Relaxed structures: Se

The amount of Sb in strained Se was varied, by putting it in place of one Se atom in cells of 27, 18 and 9 atoms. In each cell the atoms and the lattice normal to the strained plane relaxed.

Sb substituting for Se in Se (P3221), under +1.6% of biaxial strain in the (0001) plane, 3.7% Sb, spin-polarized, relaxed in PBEsol (VASP):
27
Lattice="-6.2267 -3.5457 -5.123 6.1415 -3.5458 -5.0226 0.0426 -7.1653 5.123" pbc="T T T"
Sb 0.552 -6.021 -8.449
Se 0.481 -8.025 -6.685
Se 1.026 -10.69 -5.046
Se -1.032 -7.069 -5.049
Se 3.052 -7.105 -4.981
Se 0.928 -3.552 -5.042
Se -3.357 -3.469 -4.874
Se -1.546 -9.919 -3.409
Se -3.646 -6.274 -3.371
Se 2.517 -2.692 -3.381
Se 2.529 -9.835 -3.326
Se 0.469 -6.236 -3.334
Se 4.611 -6.23 -3.326
Se -1.69 -2.696 -3.344
Se -1.382 -11.749 -1.879
Se -3.597 -8.08 -1.711
Se 0.493 -8.001 -1.665
Se 4.633 -8.017 -1.671
Se -1.594 -4.437 -1.655
Se 2.566 -4.412 -1.669
Se 2.541 -11.564 -1.606
Se 5.121 -10.704 0.033
Se 3.124 -7.161 0.025
Se -1.006 -7.136 0.035
Se 1.066 -3.546 0.039
Se 0.534 -6.274 1.705
Se 0.564 -7.99 3.419

Sb substituting for Se in Se (P3221), under +1.6% of biaxial strain in the (0001) plane, 5.56% Sb, relaxed in PBEsol (VASP):
18
Lattice="0.0005 -7.1409 0.0866 -6.1845 -3.5701 -0.0866 -0.2209 0.1276 -10.1526" pbc="T T T"
Se -3.453 -3.358 -10.043
Sb -5.747 -9.529 -8.461
Se -3.785 -6.131 -8.461
Se -1.769 -2.639 -8.461
Se -1.55 -4.457 -6.878
Se -5.782 -4.394 -6.804
Se -3.685 -7.892 -6.746
Se -5.256 -7.115 -5.048
Se -1.101 -7.014 -4.977
Se -3.313 -3.559 -4.997
Se -5.719 -9.736 -3.384
Se -3.705 -6.246 -3.384
Se -1.726 -2.819 -3.384
Se -1.573 -4.564 -1.771
Se -5.671 -4.375 -1.792
Se -3.681 -8.024 -1.72
Se -5.139 -7.052 -0.022
Se -1.062 -7.119 0.036

Sb substituting for Se in Se (P3221), under +1.6% of biaxial strain in the (0001) plane, 11.1% Sb, relaxed in PBEsol (VASP):
9
Lattice="2.1359 3.5372 5.0711 -4.048 -0.0333 5.007 2.1358 -3.6032 5.1152" pbc="T T T"
Sb 0.662 1.077 1.682
Se 0.605 -0.947 3.411
Se -0.972 0.037 5.115
Se 0.605 0.797 6.797
Se 0.802 -1.157 8.232
Se -1.455 2.659 8.464
Se 3.139 -0.099 10.199
Se -0.949 -0.031 10.165
Se 0.594 0.806 11.779
